Relaxed structures: CrBr2

In CrBr2 at 3 GPa, every Cr atom was replaced by Ni or Cu. Each began in the structure of CrBr2, and the atoms and the lattice relaxed at 3 GPa within its symmetry.

NiBr2 (P-3m1), at 3 GPa, spin-polarized, relaxed in rVV10:
{"group": "P-3m1", "cell": {"a": 3.648, "c": 5.718}, "sites": [["Br", "2d", "1/3", "2/3", 0.7516], ["Ni", "1a", 0, 0, 0]]}

CuBr2 (C2/m), at 3 GPa, relaxed in rVV10:
{"group": "C2/m", "cell": {"a": 6.886, "b": 3.543, "c": 5.665, "beta": 98.76}, "sites": [["Br", "4i", 0.1514, 0.5, 0.263], ["Cu", "2a", 0, 0, 0]]}
